Relaxed structures: Ta2Se

The amount of Sb in Ta2Se was varied, by putting it in place of one Ta atom (13-fold site) in cells of 24, 12 and 6 atoms. In each cell the atoms and the lattice relaxed.

Ta2Se (P4/nmm), relaxed in LDA (GPAW):
{"group": "P4/nmm", "origin": 2, "cell": {"a": 3.331, "c": 9.73}, "sites": [["Se", "2c", 0.25, 0.25, 0.634], ["Ta", "2c", 0.25, 0.25, 0.2431], ["Ta", "2c", 0.25, 0.25, 0.9233]]}

Sb substituting for Ta (13-fold site) in Ta2Se (P4/nmm), 6.25% Sb, relaxed in r2SCAN+D3(BJ) (VASP):
{"group": "I4mm", "cell": {"a": 6.817, "c": 19.801}, "sites": [["Sb", "2a", 0, 0, 0.3921], ["Se", "2a", 0, 0, 0.1816], ["Se", "2a", 0, 0, 0.6784], ["Se", "4b", 0, 0.5, 0.1809], ["Se", "8c", 0.2363, 0.2363, 0.8182], ["Ta", "2a", 0, 0, 0.0396], ["Ta", "2a", 0, 0, 0.5389], ["Ta", "2a", 0, 0, 0.8766], ["Ta", "4b", 0, 0.5, 0.0382], ["Ta", "4b", 0, 0.5, 0.3776], ["Ta", "8c", 0.2462, 0.2462, 0.9617], ["Ta", "8c", 0.2489, 0.2489, 0.12]]}

Sb substituting for Ta (13-fold site) in Ta2Se (P4/nmm), 6.25% Sb, relaxed in rev-vdW-DF2 (VASP):
{"group": "I4mm", "cell": {"a": 6.841, "c": 19.826}, "sites": [["Sb", "2a", 0, 0, 0.3913], ["Se", "2a", 0, 0, 0.1823], ["Se", "2a", 0, 0, 0.6793], ["Se", "4b", 0, 0.5, 0.1816], ["Se", "8c", 0.236, 0.236, 0.8172], ["Ta", "2a", 0, 0, 0.0395], ["Ta", "2a", 0, 0, 0.5388], ["Ta", "2a", 0, 0, 0.8773], ["Ta", "4b", 0, 0.5, 0.0381], ["Ta", "4b", 0, 0.5, 0.3783], ["Ta", "8c", 0.2461, 0.2461, 0.9621], ["Ta", "8c", 0.2492, 0.2492, 0.1196]]}

Sb substituting for Ta (13-fold site) in Ta2Se (P4/nmm), 12.5% Sb, relaxed in r2SCAN+D3(BJ) (VASP):
12
Lattice="-3.4302 3.4302 0 -3.4302 -3.4302 0 3.4302 0 9.7588" pbc="T T T"
Ta -5.145 0 0.736
Ta -1.715 0 0.808
Ta -3.43 -1.715 2.382
Ta -3.43 1.715 2.382
Se -5.145 0 3.541
Se -1.715 0 3.566
Se 0 -1.715 6.126
Se 0 1.715 6.126
Ta -1.715 0 7.281
Sb 1.715 0 7.604
Ta 0 -1.715 9.001
Ta 0 1.715 9.001

Sb substituting for Ta (13-fold site) in Ta2Se (P4/nmm), 12.5% Sb, relaxed in rev-vdW-DF2 (VASP):
12
Lattice="-3.4478 3.4478 0 -3.4478 -3.4478 0 3.4478 0 9.7349" pbc="T T T"
Ta -5.172 0 0.733
Ta -1.724 0 0.805
Ta -3.448 -1.724 2.375
Ta -3.448 1.724 2.375
Se -5.172 0 3.558
Se -1.724 0 3.582
Se 0 -1.724 6.086
Se 0 1.724 6.086
Ta -1.724 0 7.268
Sb 1.724 0 7.563
Ta 0 -1.724 8.99
Ta 0 1.724 8.99

Sb substituting for Ta (13-fold site) in Ta2Se (P4/nmm), 25% Sb, relaxed in r2SCAN+D3(BJ) (VASP):
6
Lattice="3.4533 0 0 0 3.4533 0 0 0 9.7977" pbc="T T T"
Ta 1.727 0 0.804
Ta 0 1.727 2.387
Se 1.727 0 3.56
Se 0 1.727 6.003
Sb 1.727 0 7.588
Ta 0 1.727 9.051

Sb substituting for Ta (13-fold site) in Ta2Se (P4/nmm), 25% Sb, relaxed in rev-vdW-DF2 (VASP) (doubtful: this method may have relaxed the cell to another structure than the given one):
6
Lattice="3.4421 0 0 0 3.4421 0 0 0 9.9813" pbc="T T T"
Ta 1.721 0 0.907
Ta 0 1.721 2.604
Se 1.721 0 3.67
Se 0 1.721 5.591
Sb 1.721 0 7.789
Ta 0 1.721 9.384

Sb substituting for Ta (13-fold site) in Ta2Se (P4/nmm), 25% Sb, relaxed in LDA (GPAW) (doubtful: this method may have relaxed the cell to another structure than the given one):
6
Lattice="3.4032 0 0 0 3.4032 0 0 0 9.5882" pbc="T T T"
Ta 1.702 0 0.856
Ta 0 1.702 2.512
Se 1.702 0 3.568
Se 0 1.702 5.467
Sb 1.702 0 7.41
Ta 0 1.702 8.952
